Relaxed structures: Mn

Hydrostatic pressure was applied to Mn. The atoms and the lattice relaxed at each pressure.

Mn (Im-3m), at 3 GPa, spin-polarized, relaxed in PBEsol (VASP):
{"group": "Im-3m", "cell": {"a": 2.747}, "sites": [["Mn", "2a", 0, 0, 0]]}

Mn (Im-3m), at 6 GPa, spin-polarized, relaxed in PBEsol (VASP):
{"group": "Im-3m", "cell": {"a": 2.737}, "sites": [["Mn", "2a", 0, 0, 0]]}

Mn (Im-3m), at 9 GPa, spin-polarized, relaxed in PBEsol (VASP):
{"group": "Im-3m", "cell": {"a": 2.728}, "sites": [["Mn", "2a", 0, 0, 0]]}
